Relaxed structures: Sn3Si5

In Sn3Si5, a fraction x of the Sn atoms was replaced by C. Every composition used one cell of 8 atoms with 3 of these sites, and the atoms and the lattice relaxed.

Sn2Si5C (P-42m), relaxed in PBE (GPAW):
{"group": "P-42m", "cell": {"a": 5.408, "c": 5.645}, "sites": [["C", "1a", 0, 0, 0], ["Si", "1d", 0.5, 0.5, 0], ["Si", "4n", 0.2214, 0.2214, 0.8027], ["Sn", "2f", 0, 0.5, 0.5]]}

SnSi5C2 (P-42m), unstable to distortion according to a learned potential, relaxed in PBE (GPAW):
{"group": "P-42m", "cell": {"a": 4.447, "c": 6.529}, "sites": [["C", "2f", 0, 0.5, 0.5], ["Si", "1d", 0.5, 0.5, 0], ["Si", "4n", 0.2981, 0.2981, 0.6573], ["Sn", "1a", 0, 0, 0]]}

SnSi5C2 (P-42m), unstable to distortion according to a learned potential, relaxed in r2SCAN (VASP):
{"group": "P-42m", "cell": {"a": 4.506, "c": 6.083}, "sites": [["C", "2f", 0, 0.5, 0.5], ["Si", "1d", 0.5, 0.5, 0], ["Si", "4n", 0.2967, 0.2967, 0.3387], ["Sn", "1a", 0, 0, 0]]}
